Relaxed structures: HfNi2Si2

Superlattices of HfNi2Si2 and ZrNi2Si2 were built with (110) interfaces. Each has n planes of Hf and then n of Zr, and n was varied. Each stands free: its atoms and lattice relaxed, so the two kinds of layer share one in-plane lattice. The two pure crystals are given unstrained, in the same structure.

HfNi2Si2 (I4/mmm), relaxed in optPBE-vdW (VASP):
{"group": "I4/mmm", "cell": {"a": 3.77, "c": 9.694}, "sites": [["Hf", "2a", 0, 0, 0], ["Ni", "4d", 0, 0.5, 0.25], ["Si", "4e", 0, 0, 0.381]]}

HfZrNi4Si4 (Cmmm), 1 + 1 superlattice, relaxed in r2SCAN (VASP):
{"group": "Cmmm", "cell": {"a": 5.287, "b": 9.614, "c": 5.286}, "sites": [["Hf", "2c", 0, 0.5, 0.5], ["Ni", "8m", 0.25, 0.25, 0.2508], ["Si", "4i", 0, 0.3797, 0], ["Si", "4j", 0, 0.12, 0.5], ["Zr", "2a", 0, 0, 0]]}

HfZrNi4Si4 (Cmmm), 1 + 1 superlattice, relaxed in PBEsol (VASP):
{"group": "Cmmm", "cell": {"a": 5.267, "b": 9.609, "c": 5.267}, "sites": [["Hf", "2c", 0, 0.5, 0.5], ["Ni", "8m", 0.25, 0.25, 0.2507], ["Si", "4i", 0, 0.38, 0], ["Si", "4j", 0, 0.1197, 0.5], ["Zr", "2a", 0, 0, 0]]}

HfZrNi4Si4 (Cmmm), 1 + 1 superlattice, relaxed in optPBE-vdW (VASP):
{"group": "Cmmm", "cell": {"a": 5.351, "b": 9.703, "c": 5.349}, "sites": [["Hf", "2c", 0, 0.5, 0.5], ["Ni", "8m", 0.25, 0.25, 0.2507], ["Si", "4i", 0, 0.3803, 0], ["Si", "4j", 0, 0.1194, 0.5], ["Zr", "2a", 0, 0, 0]]}

HfZrNi4Si4 (Cmme), 2 + 2 superlattice, relaxed in PBEsol (VASP):
{"group": "Cmme", "cell": {"a": 5.268, "b": 9.607, "c": 10.534}, "sites": [["Hf", "4g", 0, 0.25, 0.3751], ["Ni", "4a", 0.25, 0, 0], ["Ni", "4b", 0.25, 0, 0.5], ["Ni", "8l", 0.25, 0, 0.2513], ["Si", "8m", 0, 0.1297, 0.1255], ["Si", "8m", 0, 0.1306, 0.6245], ["Zr", "4g", 0, 0.25, 0.8749]]}

HfZrNi4Si4 (Cmme), 2 + 2 superlattice, relaxed in optPBE-vdW (VASP):
{"group": "Cmme", "cell": {"a": 5.351, "b": 9.703, "c": 10.698}, "sites": [["Hf", "4g", 0, 0.25, 0.375], ["Ni", "4a", 0.25, 0, 0], ["Ni", "4b", 0.25, 0, 0.5], ["Ni", "8l", 0.25, 0, 0.2514], ["Si", "8m", 0, 0.13, 0.1255], ["Si", "8m", 0, 0.1309, 0.6245], ["Zr", "4g", 0, 0.25, 0.8749]]}

ZrNi2Si2 (I4/mmm), relaxed in optPBE-vdW (VASP):
{"group": "I4/mmm", "cell": {"a": 3.791, "c": 9.729}, "sites": [["Ni", "4d", 0, 0.5, 0.25], ["Si", "4e", 0, 0, 0.3801], ["Zr", "2a", 0, 0, 0]]}
